Tetragonal Ag3Sn4 from first principles

Ag3Sn4 was built from Ag3In4 (Fmmm; itself made from In by substitution) by replacing In by Sn.

We optimised the atoms and lattice with plane-wave r2SCAN in our DFT code, keeping the symmetry. For comparison we relaxed it with PBEsol (our DFT code).

Computing times, on virtual CPUs of a shared Intel Xeon (Granite Rapids) server
Method | k-points | One run
r2SCAN (our DFT code) | 12×12×12 | 4.1 min on 2 CPUs
r2SCAN (VASP) | 12×12×12 | not given
PBEsol (our DFT code) | 12×12×12 | 4.9 min on 1 CPU
revTPSS (VASP) | 12×12×12 | not given
One run is the wall time to compute the 7-atom cell from scratch, at fixed geometry with those k-points, plus any analysis of its bands, orbitals and charges, which differs between methods.

The density of states is a broadened average over interpolated bands, and can be 20% or more from the value at the Fermi level itself.

Property | Method and value
Formation energy (eV/atom) | r2SCAN gives 0.149, PBEsol gives 0.011
Volume per atom (Å³) | r2SCAN gives 23.00, PBEsol gives 22.11
Density of states at E_F (states/eV per atom) | r2SCAN gives 0.38, PBEsol gives 0.41

It has no band gap in r2SCAN. The machine-learned potential PET-OMAD-S has no result, as it relaxes the crystal to another structure.

In r2SCAN it is unstable against its elements.

data_Ag3Sn4
_symmetry_space_group_name_H-M 'I4/mmm'
_symmetry_Int_Tables_number 139
_cell_length_a 3.17
_cell_length_b 3.17
_cell_length_c 32.047
_cell_angle_alpha 90
_cell_angle_beta 90
_cell_angle_gamma 90
loop_
_atom_site_label
_atom_site_fract_x
_atom_site_fract_y
_atom_site_fract_z
Ag1 0 0 0.4449
Ag2 0 0 0
Sn1 0 0 0.1189
Sn2 0 0 0.2899